Relaxed structures: Mg2SiO4

In Mg2SiO4, a fraction x of the Si atoms was replaced by Ge. Every composition used one cell of 14 atoms with 2 of these sites, and the atoms and the lattice relaxed.

Mg2SiO4 (Fd-3m), relaxed in HSE06 (VASP):
{"group": "Fd-3m", "origin": 2, "cell": {"a": 8.057}, "sites": [["Mg", "16c", 0, 0, 0], ["O", "32e", 0.0059, 0.0059, 0.7441], ["Si", "8b", 0.125, 0.125, 0.625]]}

Mg2SiO4 (Fd-3m), relaxed in AM05 (VASP):
{"group": "Fd-3m", "origin": 2, "cell": {"a": 8.086}, "sites": [["Mg", "16c", 0, 0, 0], ["O", "32e", 0.0056, 0.0056, 0.7444], ["Si", "8b", 0.125, 0.125, 0.625]]}

Mg2SiO4 (Fd-3m), relaxed in revTPSS (VASP):
{"group": "Fd-3m", "origin": 2, "cell": {"a": 8.101}, "sites": [["Mg", "16c", 0, 0, 0], ["O", "32e", 0.0056, 0.0056, 0.7444], ["Si", "8b", 0.125, 0.125, 0.625]]}

Mg4SiGeO8 (F-43m), relaxed in HSE06 (VASP):
{"group": "F-43m", "cell": {"a": 8.153}, "sites": [["Ge", "4a", 0, 0, 0], ["Mg", "16e", 0.1251, 0.1251, 0.3749], ["O", "16e", 0.1251, 0.1251, 0.1251], ["O", "16e", 0.1317, 0.1317, 0.6317], ["Si", "4d", 0.25, 0.25, 0.75]]}

Mg4SiGeO8 (F-43m), relaxed in AM05 (VASP):
{"group": "F-43m", "cell": {"a": 8.18}, "sites": [["Ge", "4a", 0, 0, 0], ["Mg", "16e", 0.125, 0.125, 0.375], ["O", "16e", 0.1254, 0.1254, 0.1254], ["O", "16e", 0.1313, 0.1313, 0.6313], ["Si", "4d", 0.25, 0.25, 0.75]]}

Mg4SiGeO8 (F-43m), relaxed in revTPSS (VASP):
{"group": "F-43m", "cell": {"a": 8.191}, "sites": [["Ge", "4a", 0, 0, 0], ["Mg", "16e", 0.1249, 0.1249, 0.3751], ["O", "16e", 0.1257, 0.1257, 0.1257], ["O", "16e", 0.1313, 0.1313, 0.6313], ["Si", "4d", 0.25, 0.25, 0.75]]}

Mg2GeO4 (Fd-3m), relaxed in AM05 (VASP):
{"group": "Fd-3m", "origin": 2, "cell": {"a": 8.269}, "sites": [["Ge", "8b", 0.125, 0.125, 0.625], ["Mg", "16c", 0, 0, 0], ["O", "32e", 0.0002, 0.0002, 0.7498]]}

Mg2GeO4 (Fd-3m), relaxed in revTPSS (VASP):
{"group": "Fd-3m", "origin": 2, "cell": {"a": 8.274}, "sites": [["Ge", "8b", 0.125, 0.125, 0.625], ["Mg", "16c", 0, 0, 0], ["O", "32e", 0.0002, 0.0002, 0.2498]]}
